Trigonal Sc3S2 from first principles

The starting structure is a calculated one from the Alexandria database (agm003287989).

Structure relaxed by r2SCAN in our DFT code. Also run on that structure: the hybrid HSE06 (our DFT code). Relaxed separately: PBEsol (our DFT code) and the machine-learned potential MACE-MPA-0.

Computing times, on virtual CPUs of a shared AMD EPYC server
Method | k-points | One run
r2SCAN (our DFT code) | 12×12×12 | 65 s on 1 CPU
r2SCAN (VASP) | 12×12×12 | not given
PBEsol (our DFT code) | 12×12×12 | 48 s on 1 CPU
r2SCAN-L (VASP) | 12×12×12 | not given
r2SCAN (our DFT code, second run) | 12×12×12 | 30 s on 1 CPU
HSE06 (our DFT code) | 11×11×11 | 28 s on 12 CPUs
HISS (our DFT code) | 11×11×11 | 33 s on 12 CPUs
MACE-MPA-0 | n/a | under 1 s on 1 CPU
One run is the wall time to compute the 5-atom cell from scratch, at fixed geometry with those k-points, plus any analysis of its bands, orbitals and charges, which differs between methods.

The formation energy's elemental references include the S8 molecule. HSE06 tends to make a metal's bands too wide and its moments too large, so a GGA is often nearer to measurement. The density of states is a broadened average over interpolated bands, and can be 20% or more from the value at the Fermi level itself.

The crystal is trigonal (R-3m). Its primitive cell in POSCAR format:
Sc3S2
1.0
-3.5923 0 0
1.7961 -3.111 0
1.7961 1.037 8.7667
S Sc
2 3
Direct
0.7837 0.3919 0.1756
0.2163 0.6081 0.8244
0 0 0
0.4311 0.2155 0.6466
0.5689 0.7845 0.3534

Property | Method and value
Formation energy (eV/atom) | r2SCAN gives −1.724, PBEsol gives −1.613, MACE-MPA-0 gives −1.510
Volume per atom (Å³) | r2SCAN gives 19.59, PBEsol gives 18.88, MACE-MPA-0 gives 19.50
Bulk modulus (GPa) | PBEsol gives 89, MACE-MPA-0 gives 83
Density of states at E_F (states/eV per atom) | r2SCAN gives 0.85, HSE06 gives 0.59, PBEsol gives 0.96
Shear modulus (GPa) | PBEsol gives 48, MACE-MPA-0 gives 50
Debye temperature from elasticity (K) | PBEsol gives 461, MACE-MPA-0 gives 470
Highest phonon at Γ (cm⁻¹) | PBEsol gives 346, MACE-MPA-0 gives 309

It has no band gap in r2SCAN, and the states at the Fermi level are mainly Sc d. It has none in HSE06 or HISS either.

At 0 K, PBEsol finds no imaginary vibration at the zone centre.